Crystal record: KLiSn4Cl10 (I422)

This crystal was modelled from KLiSn4I10 (I422; itself made from KSn2I5 by substitution) by replacing I by Cl.

VASP relaxed the cell in r2SCAN, with PBE PAW potentials (Li_sv, Cl, K_sv, Sn_d), a 520 eV cutoff, Gaussian smearing of 0.02 eV. That geometry also served for the hybrid HSE06@PBE (GPAW). A copy was also relaxed with PBEsol (GPAW).

Computing times, on virtual CPUs of a shared Intel Xeon server
Method | k-points | One run
r2SCAN (VASP) | 4×4×4 | not given
PBEsol (GPAW) | 4×4×4 | 2.8 min on 4 CPUs
LAK (VASP) | 4×4×4 | not given
HSE06@PBE (GPAW) | 2×2×2 | 3 min on 4 CPUs
One run is the wall time to compute the 16-atom cell from scratch, at fixed geometry with those k-points, plus any analysis of its bands, orbitals and charges, which differs between methods.

A machine-learned potential finds that this structure, once disturbed, distorts and gains at least 36 meV per atom.

Method | Band gap (eV) | Formation energy (eV/atom) | Volume per atom (Å³) | Harmonic-mean electron mass (m_e)
r2SCAN | 3.26 | −1.338 | 26.94 | n/a
HSE06@PBE | 3.75 | n/a | n/a | n/a
PBEsol | 2.73 | −1.252 | 25.16 | 0.541

In r2SCAN the gap is nearly direct; the valence edge is mainly Cl p and Sn s; the conduction edge is mainly Sn p. The machine-learned potential MACE-MPA-0 disagrees on the volume per atom, giving 28.99 Å³.

At 0 K, the machine-learned potential MACE-MPA-0 finds it unstable, with imaginary vibration at the zone centre (down to 164i cm⁻¹).

The crystal is tetragonal (I422). Its primitive cell in extended XYZ format, in Å:
16
Lattice="-3.9363 3.9363 6.9548 3.9363 -3.9363 6.9548 3.9363 3.9363 -6.9548" pbc="T T T"
Li 0 0 6.955
K 0 0 0
Sn 5.277 1.34 3.477
Sn -1.34 5.277 3.477
Sn 1.34 2.596 3.477
Sn 2.596 -1.34 3.477
Cl 0 0 10.749
Cl 0 0 3.16
Cl 1.515 5.162 1.558
Cl 2.71 1.515 1.558
Cl 1.226 2.421 8.513
Cl 1.515 2.71 -1.558
Cl 2.421 1.226 5.397
Cl 5.162 1.515 -1.558
Cl -1.226 2.421 5.397
Cl 2.421 -1.226 8.513